Relaxed structures: WGeSi

In WGeSi, one Si atom in 9 was replaced by Zn or Bi. All runs used one cell of 27 atoms, in which the atoms and the lattice relaxed.

Zn substituting for Si in WGeSi (I4mm), 1 in 9, relaxed in PBEsol (GPAW):
{"group": "I4mm", "cell": {"a": 9.763, "c": 8.058}, "sites": [["Ge", "2a", 0, 0, 0.6551], ["Ge", "8c", 0.1643, 0.1643, 0.1669], ["Ge", "8d", 0, 0.3343, 0.667], ["Si", "8c", 0.1664, 0.1664, 0.8358], ["Si", "8d", 0, 0.3304, 0.3391], ["W", "2a", 0, 0, 0.9872], ["W", "8c", 0.171, 0.171, 0.5009], ["W", "8d", 0, 0.3342, 0.997], ["Zn", "2a", 0, 0, 0.3313]]}

Bi substituting for Si in WGeSi (I4mm), 1 in 9, relaxed in PBEsol (GPAW):
{"group": "I4mm", "cell": {"a": 9.874, "c": 8.137}, "sites": [["Bi", "2a", 0, 0, 0.3274], ["Ge", "2a", 0, 0, 0.6706], ["Ge", "8c", 0.1738, 0.1738, 0.1613], ["Ge", "8d", 0, 0.3345, 0.6668], ["Si", "8c", 0.1659, 0.1659, 0.8379], ["Si", "8d", 0, 0.3347, 0.3403], ["W", "2a", 0, 0, 0.9848], ["W", "8c", 0.1707, 0.1707, 0.5003], ["W", "8d", 0, 0.3337, 0.9977]]}
